Relaxed structures: TiO2

A uniaxial stress strained TiO2 along [010]. Positive strain is tensile. The atoms and the rest of the lattice relaxed, so that the only stress is the imposed one.

TiO2 (C2/m), -1.5% uniaxial strain along [010], relaxed in PBEsol (VASP):
{"group": "C2/m", "cell": {"a": 12.259, "b": 3.678, "c": 6.563, "beta": 107.19}, "sites": [["O", "4i", 0.0578, 0, 0.3705], ["O", "4i", 0.1314, 0, 0.0033], ["O", "4i", 0.1404, 0.5, 0.7073], ["O", "4i", 0.2364, 0.5, 0.3497], ["Ti", "4i", 0.1005, 0, 0.7093], ["Ti", "4i", 0.1928, 0, 0.2831]]}

TiO2 (C2/m), -0.75% uniaxial strain along [010], relaxed in PBEsol (VASP):
{"group": "C2/m", "cell": {"a": 12.216, "b": 3.706, "c": 6.549, "beta": 107.05}, "sites": [["O", "4i", 0.0581, 0, 0.3701], ["O", "4i", 0.1328, 0, 0.0034], ["O", "4i", 0.1392, 0.5, 0.7059], ["O", "4i", 0.2364, 0.5, 0.3492], ["Ti", "4i", 0.1007, 0, 0.7089], ["Ti", "4i", 0.194, 0, 0.2837]]}

TiO2 (C2/m), +0.75% uniaxial strain along [010], relaxed in PBEsol (VASP):
{"group": "C2/m", "cell": {"a": 12.138, "b": 3.762, "c": 6.525, "beta": 106.88}, "sites": [["O", "4i", 0.0586, 0, 0.3699], ["O", "4i", 0.1347, 0, 0.0036], ["O", "4i", 0.1374, 0.5, 0.7045], ["O", "4i", 0.2362, 0.5, 0.3481], ["Ti", "4i", 0.1012, 0, 0.7082], ["Ti", "4i", 0.1962, 0, 0.2847]]}

TiO2 (C2/m), +1.5% uniaxial strain along [010], relaxed in PBEsol (VASP):
{"group": "C2/m", "cell": {"a": 12.104, "b": 3.79, "c": 6.513, "beta": 106.8}, "sites": [["O", "4i", 0.0588, 0, 0.3697], ["O", "4i", 0.1356, 0, 0.0037], ["O", "4i", 0.1366, 0.5, 0.7037], ["O", "4i", 0.2362, 0.5, 0.3477], ["Ti", "4i", 0.1014, 0, 0.708], ["Ti", "4i", 0.1972, 0, 0.2853]]}

TiO2 (C2/m), +1.5% uniaxial strain along [010], other dimensions held, relaxed in PBEsol (VASP):
{"group": "C2/m", "cell": {"a": 12.176, "b": 3.79, "c": 6.537, "beta": 106.96}, "sites": [["O", "4i", 0.0584, 0, 0.3694], ["O", "4i", 0.1357, 0, 0.0036], ["O", "4i", 0.1374, 0.5, 0.7039], ["O", "4i", 0.2364, 0.5, 0.3479], ["Ti", "4i", 0.1013, 0, 0.7079], ["Ti", "4i", 0.1967, 0, 0.285]]}
